Relaxed structures: Mn3SnC

Biaxial strain was applied to Mn3SnC in the (001) plane. Positive strain is tensile. Indices refer to the conventional cell of the ordered crystal (Pm-3m). The atoms and the rest of the lattice relaxed, so that the only stress is the imposed one.

Mn3SnC (Pm-3m), -2% biaxial strain in the (001) plane, spin-polarized, relaxed in PBE (GPAW):
{"group": "P4/mmm", "cell": {"a": 3.817, "c": 3.942}, "sites": [["C", "1d", 0.5, 0.5, 0.5], ["Mn", "1c", 0.5, 0.5, 0], ["Mn", "2e", 0, 0.5, 0.5], ["Sn", "1a", 0, 0, 0]]}

Mn3SnC (Pm-3m), -1% biaxial strain in the (001) plane, spin-polarized, relaxed in PBE (GPAW):
{"group": "P4/mmm", "cell": {"a": 3.856, "c": 3.918}, "sites": [["C", "1d", 0.5, 0.5, 0.5], ["Mn", "1c", 0.5, 0.5, 0], ["Mn", "2e", 0, 0.5, 0.5], ["Sn", "1a", 0, 0, 0]]}

Mn3SnC (Pm-3m), +1% biaxial strain in the (001) plane, spin-polarized, relaxed in PBE (GPAW):
{"group": "P4/mmm", "cell": {"a": 3.934, "c": 3.874}, "sites": [["C", "1d", 0.5, 0.5, 0.5], ["Mn", "1c", 0.5, 0.5, 0], ["Mn", "2e", 0, 0.5, 0.5], ["Sn", "1a", 0, 0, 0]]}

Mn3SnC (Pm-3m), +2% biaxial strain in the (001) plane, spin-polarized, relaxed in PBE (GPAW):
{"group": "P4/mmm", "cell": {"a": 3.973, "c": 3.853}, "sites": [["C", "1d", 0.5, 0.5, 0.5], ["Mn", "1c", 0.5, 0.5, 0], ["Mn", "2e", 0, 0.5, 0.5], ["Sn", "1a", 0, 0, 0]]}

Mn3SnC (Pm-3m), +2% biaxial strain in the (001) plane, other dimensions held, spin-polarized, relaxed in PBE (GPAW):
{"group": "P4/mmm", "cell": {"a": 3.973, "c": 3.895}, "sites": [["C", "1d", 0.5, 0.5, 0.5], ["Mn", "1c", 0.5, 0.5, 0], ["Mn", "2e", 0, 0.5, 0.5], ["Sn", "1a", 0, 0, 0]]}
